SrPd2Ga (R-3m)

This crystal was modelled from SrPd2In (R-3m) by replacing In by Ga.

How was it computed?
r2SCAN: meta-GGA DFT, gave the structure
HSE06: hybrid DFT, relaxed for itself

Computing times, on virtual CPUs of a shared AMD EPYC server
Method | k-points | One run
r2SCAN | 10×10×10 | 50 s on 1 CPU
r2SCAN+SOC | 10×10×10 | 62 s on 2 CPUs
HSE06 | 8×8×8 | 46 s on 4 CPUs
One run is the wall time to compute the 4-atom cell from scratch, at fixed geometry with those k-points, plus any analysis of its bands, orbitals and charges, which differs between methods.

The plasma energy is the unscreened one, from the bands' slopes on the Fermi surface, which was sampled on a fine grid of its own, and not on the k-mesh. It is not the plasmon's energy, which is shifted by transitions between bands. Among metals that have been measured, Drude fits to optical data mostly come within 10% of such values for simple and noble metals. They are up to about 40% lower for transition metals and their compounds, and lower still for strongly correlated ones. The mean over directions is a root mean square, and can be far from the value in any one direction: here the values in the basal plane and along c differ by a factor of up to 2.4. The resistivity is only the part that phonons cause in a perfect, ordered crystal, by the Boltzmann equation with harmonic phonons and no thermal expansion. In tests, half of 74 compounds measured 1.1 to 2 times r2SCAN's value, or 1.2 to 2.1 times PBEsol's, in part from their defects. A quarter measured more, carbides often several times as much, and a few about a third less than was computed. The mean over directions is the inverse of the mean conductivity, and is near a polycrystal's value. HSE06 tends to make a metal's bands too wide and its moments too large, so a GGA is often nearer to measurement.

What does the calculation predict?
Method | Formation energy (eV/atom) | Volume per atom (Å³) | Resistivity from phonons at 300 K (mean over directions), in μΩ cm | Drude plasma energy (mean over directions), in eV
r2SCAN | −0.736 | 21.98 | 11.91 | 5.91
HSE06 | −0.834 | 22.16 | n/a | n/a

It has no band gap in r2SCAN. It has none in HSE06 either.

What is known of its stability?
At 0 K, r2SCAN finds no imaginary vibration in a supercell of 256 atoms.

Where are the atoms?
Trigonal, R-3m (No. 166, hexagonal axes), with a = 4.380 Å, c = 15.875 Å
Sr 3a (0, 0, 0)
Pd 6c (0, 0, 0.1987)
Ga 3b (0, 0, 1/2)